Trigonal Ni8AuCuSn2 from first principles

The starting structure is that of Ni3Sn (Fm-3m), with 1/9 of the Ni replaced by Cu and 1/3 of the Sn replaced by Au in one ordered arrangement.

PBEsol: plane-wave DFT (our DFT code), gave the structure
HSE06: hybrid DFT (our DFT code), relaxed for itself
MACE-MPA-0: machine-learned potential, relaxed for itself
r2SCAN: meta-GGA DFT (VASP), at the PBEsol geometry

Computing times, on virtual CPUs of a shared AMD EPYC server
Method | k-points | One run
PBEsol (our DFT code) | 9×9×3 | 51 s on 1 CPU
r2SCAN (VASP) | 9×9×3 | not given
TM (VASP) | 9×9×3 | not given
HSE06 (our DFT code) | 9×9×3 | 82 s on 8 CPUs
MACE-MPA-0 | n/a | under 1 s on 1 CPU
One run is the wall time to compute the 12-atom cell from scratch, at fixed geometry with those k-points, plus any analysis of its bands, orbitals and charges, which differs between methods.

A machine-learned potential finds that this structure, once disturbed, distorts and gains at least 42 meV per atom. The properties listed below are for a state with no moment on Ni. HSE06 tends to make a metal's bands too wide and its moments too large, so a GGA is often nearer to measurement. The density of states is a broadened average over interpolated bands, and can be 20% or more from the value at the Fermi level itself.

Method | Formation energy (eV/atom) | Volume per atom (Å³) | Density of states within 0.4 eV of E_F (states/eV per atom)
PBEsol | −0.068 | 12.44 | 1.04
HSE06 | −0.011 | 12.60 | 0.49
MACE-MPA-0 | −0.033 | 13.01 | n/a
r2SCAN | n/a | n/a | 0.92

It has no band gap in PBEsol, and the states at the Fermi level are mainly Ni d. It has none in HSE06 either.

At 0 K, MACE-MPA-0 finds it unstable against strain.

The crystal is trigonal (P3m1). Its primitive cell in extended XYZ format, in Å:
12
Lattice="4.1221 0 0 -2.0611 3.5699 0 0 0 10.1456" pbc="T T T"
Ni 0 2.38 8.492
Ni 2.061 1.19 9.259
Ni 0 0 7.605
Ni 0 0 5.082
Ni 0 2.38 5.924
Ni 2.061 1.19 4.23
Ni 2.061 1.19 1.646
Ni 0 0 2.57
Cu 0 2.38 0.835
Sn 2.061 1.19 6.761
Sn 0 2.38 3.393
Au 0 0 0.002